Crystal record: AlVW (P3m1)

AlVW was modelled from TiVW (P3m1) by replacing Ti by Al.

Our DFT code relaxed the cell in r2SCAN, with our DFT code's soft PAW datasets, plane waves to 500 eV, Gaussian smearing of 0.1 eV. A copy was also relaxed with PBEsol (our DFT code).

Computing times, on virtual CPUs of a shared AMD EPYC server
Method | k-points | One run
r2SCAN (our DFT code) | 10×10×14 | 29 s on 1 CPU
PBEsol (our DFT code) | 10×10×14 | 22 s on 1 CPU
LAK (VASP) | 10×10×14 | not given
TM (VASP) | 10×10×14 | not given
HSE06 (our DFT code) | 8×8×11 | 50 s on 2 CPUs
RPA@r2SCAN (VASP) | n/a | not given
PBEsol+DMFT (w2dynamics) | 24×16×16 | not given
One run is the wall time to compute the 3-atom cell from scratch, at fixed geometry with those k-points, plus any analysis of its bands, orbitals and charges, which differs between methods. The RPA's time for a cell covers about twenty starts of its program, on the primitive cell and several k-meshes, which count as one run. DMFT's k-points and times are for primitive cells, which can have fewer atoms, and one run covers its bands and all the iterations of its loop.

The plasma energy is the unscreened one, from the bands' slopes on the Fermi surface, which was sampled on a fine grid of its own, and not on the k-mesh. It is not the plasmon's energy, which is shifted by transitions between bands. Among metals that have been measured, Drude fits to optical data mostly come within 10% of such values for simple and noble metals. They are up to about 40% lower for transition metals and their compounds, and lower still for strongly correlated ones. The mean over directions is a root mean square. Spin-orbit coupling can matter with W: in tests on metals with 5d elements, it lowered the plasma energy by 5% typically and 17% at most. The resistivity is only the part that phonons cause in a perfect, ordered crystal, by the Boltzmann equation with harmonic phonons and no thermal expansion. In tests, half of 74 compounds measured 1.1 to 2 times r2SCAN's value, or 1.2 to 2.1 times PBEsol's, in part from their defects. A quarter measured more, carbides often several times as much, and a few about a third less than was computed. Spin-orbit coupling is left out, and can matter with W: in tests with Ta, W, Re, Ir and Pt, leaving it out put the resistivity 4 to 36% low. The mean over directions is the inverse of the mean conductivity, and is near a polycrystal's value.

The crystal is trigonal (P3m1). Its primitive cell in extended XYZ format, in Å:
3
Lattice="4.3515 0 0 -2.1757 3.7685 0 0 0 2.6839" pbc="T T T"
Al 0 0 0.06
V 0 2.512 0.998
W 2.176 1.256 1.709

Property | Method and value
Formation energy (eV/atom) | r2SCAN gives −0.179, PBEsol gives −0.121
Volume per atom (Å³) | r2SCAN gives 14.67, PBEsol gives 14.46
Resistivity from phonons at 300 K (mean over directions), in μΩ cm | r2SCAN gives 13.9, PBEsol gives 15.4
Drude plasma energy (mean over directions), in eV | r2SCAN gives 3.78, PBEsol gives 3.73

It has no band gap in r2SCAN, and the states at the Fermi level are mainly V d and W d. It has none in HSE06 either. Dynamical mean-field theory (PBEsol+DMFT in w2dynamics; U = 4.9 eV and J = 0.64 eV on V d) describes the paramagnet at 600 K. Such results depend on U and J. The paramagnet is a Fermi liquid. It has a mass enhancement of 1.2 and no large unscreened d moment.

At 0 K, r2SCAN finds no imaginary vibration in a supercell of 240 atoms. The RPA's numerical error is about 5 meV per atom in a crystal with a clear gap and 15 in one without, or at times three times that, so it doesn't resolve smaller differences. In RPA@r2SCAN (VASP), at the r2SCAN geometry, this crystal's formation energy from the elements is −0.127 eV/atom.